Crystal record: TiHfCAs (P63mc)

This crystal was built from TiNbCAs (P63mc) by replacing Nb by Hf.

Method
We optimised the atoms and lattice with plane-wave r2SCAN in our DFT code, keeping the symmetry. For comparison we relaxed it with the hybrid HSE06 (our DFT code).

Computing times, on virtual CPUs of a shared AMD EPYC server
Method | k-points | One run
r2SCAN (our DFT code) | 14×14×3 | 71 s on 1 CPU
r2SCAN+SOC (our DFT code) | 14×14×3 | 1.9 min on 4 CPUs
r2SCAN-L (VASP) | 14×14×3 | not given
HSE06 (our DFT code) | 11×11×3 | 60 s on 6 CPUs
HSE12+SOC (our DFT code) | 11×11×3 | 4.1 min on 16 CPUs
One run is the wall time to compute the 8-atom cell from scratch, at fixed geometry with those k-points, plus any analysis of its bands, orbitals and charges, which differs between methods.

The formation energy's elemental references include diamond-cubic C. The resistivity is only the part that phonons cause in a perfect, ordered crystal, by the Boltzmann equation with harmonic phonons and no thermal expansion. In tests, half of 74 compounds measured 1.1 to 2 times r2SCAN's value, or 1.2 to 2.1 times PBEsol's, in part from their defects. A quarter measured more, carbides often several times as much, and a few about a third less than was computed. Spin-orbit coupling is left out, and can matter with Hf: in tests with Ta, W, Re, Ir and Pt, leaving it out put the resistivity 4 to 36% low. With a mean free path under about 3 nm a real metal's resistivity begins to saturate. That is left out, and may be why PBEsol puts titanium's and vanadium's about 25% high. Vanadium's is 60% high in r2SCAN, which makes its coupling too strong. The mean over directions is the inverse of the mean conductivity, and is near a polycrystal's value. HSE06 tends to make a metal's bands too wide and its moments too large, so a GGA is often nearer to measurement.

Structure
Hexagonal, P63mc (No. 186), with a = 3.345 Å, c = 12.047 Å
C 2a (0, 0, 0.4101)
Ti 2b (1/3, 2/3, 0.0045)
As 2b (2/3, 1/3, 0.1485)
Hf 2b (1/3, 2/3, 0.3079)

Properties
Property | r2SCAN | HSE06
Formation energy (eV/atom) | −1.066 | −1.041
Volume per atom (Å³) | 14.60 | 14.44
Resistivity from phonons at 300 K (mean over directions), in μΩ cm | 45.5 | n/a

It has no band gap in r2SCAN, and the states at the Fermi level are mainly Ti d and Hf d. It has none in HSE06 or HSE12+SOC either.

Stability
At 0 K, r2SCAN finds no imaginary vibration in a supercell of 400 atoms.